Relaxed structures: HgZnSeTe

One point defect at a time was put into HgZnSeTe: Se vacancy; Hg interstitial. The perfect cell has 36 atoms. Its lattice was held, and the atoms relaxed.

HgZnSeTe (P3m1), relaxed in r2SCAN (VASP):
{"group": "P3m1", "cell": {"a": 4.339, "c": 7.116}, "sites": [["Hg", "1b", "1/3", "2/3", 0.4943], ["Se", "1c", "2/3", "1/3", 0.3556], ["Te", "1b", "1/3", "2/3", 0.8888], ["Zn", "1c", "2/3", "1/3", 0.0113]]}

A neutral Se vacancy in HgZnSeTe (P3m1), 36-atom cell, relaxed in r2SCAN (VASP):
{"group": "R3m", "cell": {"a": 13.017, "c": 21.347}, "sites": [["Hg", "9b", 0.1567, 0.0783, 0.0493], ["Hg", "9b", 0.2189, 0.4378, 0.3831], ["Hg", "9b", 0.2199, 0.4399, 0.0547], ["Se", "3a", 0, 0, 0.3471], ["Se", "3a", 0, 0, 0.676], ["Se", "18c", 0.0157, 0.3452, 0.6768], ["Te", "9b", 0.2173, 0.1086, 0.1842], ["Te", "9b", 0.2191, 0.4382, 0.5174], ["Te", "9b", 0.2215, 0.4431, 0.188], ["Zn", "3a", 0, 0, 0.2327], ["Zn", "3a", 0, 0, 0.5609], ["Zn", "3a", 0, 0, 0.8598], ["Zn", "18c", 0.0057, 0.3374, 0.8958]]}

A neutral Se vacancy in HgZnSeTe (P3m1), 36-atom cell, relaxed in PBEsol (VASP):
{"group": "R3m", "cell": {"a": 12.927, "c": 21.18}, "sites": [["Hg", "9b", 0.1567, 0.0783, 0.0492], ["Hg", "9b", 0.2191, 0.4382, 0.3832], ["Hg", "9b", 0.2198, 0.4397, 0.054], ["Se", "3a", 0, 0, 0.3474], ["Se", "3a", 0, 0, 0.6763], ["Se", "18c", 0.0163, 0.3454, 0.6773], ["Te", "9b", 0.2172, 0.1086, 0.1838], ["Te", "9b", 0.2187, 0.4375, 0.5175], ["Te", "9b", 0.2216, 0.4432, 0.1877], ["Zn", "3a", 0, 0, 0.2324], ["Zn", "3a", 0, 0, 0.5608], ["Zn", "3a", 0, 0, 0.8615], ["Zn", "18c", 0.0055, 0.3376, 0.8956]]}

A neutral Hg interstitial in HgZnSeTe (P3m1), 36-atom cell, spin-polarized, relaxed in r2SCAN (VASP):
{"group": "R3m", "cell": {"a": 13.017, "c": 21.347}, "sites": [["Hg", "3a", 0, 0, 0.8841], ["Hg", "9b", 0.095, 0.5475, 0.4925], ["Hg", "9b", 0.1072, 0.5536, 0.8334], ["Hg", "9b", 0.1089, 0.5544, 0.1674], ["Se", "9b", 0.2122, 0.1061, 0.1163], ["Se", "9b", 0.2197, 0.1098, 0.4555], ["Se", "9b", 0.2201, 0.4403, 0.4505], ["Te", "9b", 0.0996, 0.5498, 0.6305], ["Te", "9b", 0.1101, 0.2203, 0.2973], ["Te", "9b", 0.1111, 0.5555, 0.2978], ["Zn", "9b", 0.2164, 0.1082, 0.3419], ["Zn", "9b", 0.2201, 0.11, 0.0012], ["Zn", "9b", 0.221, 0.4419, 0.3367]]}

A neutral Hg interstitial in HgZnSeTe (P3m1), 36-atom cell, spin-polarized, relaxed in PBEsol (VASP):
{"group": "R3m", "cell": {"a": 12.927, "c": 21.18}, "sites": [["Hg", "3a", 0, 0, 0.22], ["Hg", "9b", 0.0968, 0.5484, 0.8261], ["Hg", "9b", 0.1086, 0.5543, 0.1658], ["Hg", "9b", 0.1092, 0.5546, 0.5004], ["Se", "9b", 0.2132, 0.1066, 0.4497], ["Se", "9b", 0.2199, 0.1099, 0.7893], ["Se", "9b", 0.2205, 0.441, 0.7847], ["Te", "9b", 0.0989, 0.5494, 0.9635], ["Te", "9b", 0.1103, 0.2206, 0.6302], ["Te", "9b", 0.1111, 0.2222, 0.9645], ["Zn", "9b", 0.2151, 0.1076, 0.6752], ["Zn", "9b", 0.2198, 0.1099, 0.3339], ["Zn", "9b", 0.221, 0.442, 0.6701]]}
